Relaxed structures: NbSiC2

Hydrostatic pressure was applied to NbSiC2. The atoms and the lattice relaxed at each pressure.

NbSiC2 (P63mc), at 4 GPa, relaxed in PBE (Quantum ESPRESSO):
{"group": "P6_3mc", "cell": {"a": 3.202, "c": 10.97}, "sites": [["C", "2a", 0, 0, 0.0141], ["C", "2b", "1/3", "2/3", 0.736], ["Nb", "2a", 0, 0, 0.3147], ["Si", "2b", "1/3", "2/3", 0.5591]]}

NbSiC2 (P63mc), at 8 GPa, relaxed in PBE (Quantum ESPRESSO):
{"group": "P6_3mc", "cell": {"a": 3.183, "c": 10.895}, "sites": [["C", "2a", 0, 0, 0.0145], ["C", "2b", "1/3", "2/3", 0.7357], ["Nb", "2a", 0, 0, 0.315], ["Si", "2b", "1/3", "2/3", 0.5589]]}

NbSiC2 (P63mc), at 12 GPa, relaxed in PBE (Quantum ESPRESSO):
{"group": "P6_3mc", "cell": {"a": 3.166, "c": 10.825}, "sites": [["C", "2a", 0, 0, 0.0148], ["C", "2b", "1/3", "2/3", 0.7353], ["Nb", "2a", 0, 0, 0.3152], ["Si", "2b", "1/3", "2/3", 0.5587]]}

NbSiC2 (P63mc), at 16 GPa, relaxed in PBE (Quantum ESPRESSO):
{"group": "P6_3mc", "cell": {"a": 3.149, "c": 10.759}, "sites": [["C", "2a", 0, 0, 0.0151], ["C", "2b", "1/3", "2/3", 0.7351], ["Nb", "2a", 0, 0, 0.3154], ["Si", "2b", "1/3", "2/3", 0.5585]]}
